Relaxed structures: MoCo2B4

In MoCo2B4, every Co atom was replaced by Fe or Ir. Each began in the structure of MoCo2B4, and the atoms and the lattice relaxed within its symmetry.

MoFe2B4 (Immm), spin-polarized, relaxed in PBE (VASP):
{"group": "Immm", "cell": {"a": 2.984, "b": 3.092, "c": 12.592}, "sites": [["B", "4i", 0, 0, 0.3478], ["B", "4j", 0, 0.5, 0.074], ["Fe", "4i", 0, 0, 0.1842], ["Mo", "2b", 0, 0.5, 0.5]]}

MoIr2B4 (Immm), held on the lattice of MoCo2B4, relaxed in PBE (VASP):
{"group": "Immm", "cell": {"a": 3.024, "b": 3.066, "c": 12.438}, "sites": [["B", "4i", 0, 0, 0.3565], ["B", "4j", 0, 0.5, 0.0676], ["Ir", "4i", 0, 0, 0.1832], ["Mo", "2b", 0, 0.5, 0.5]]}
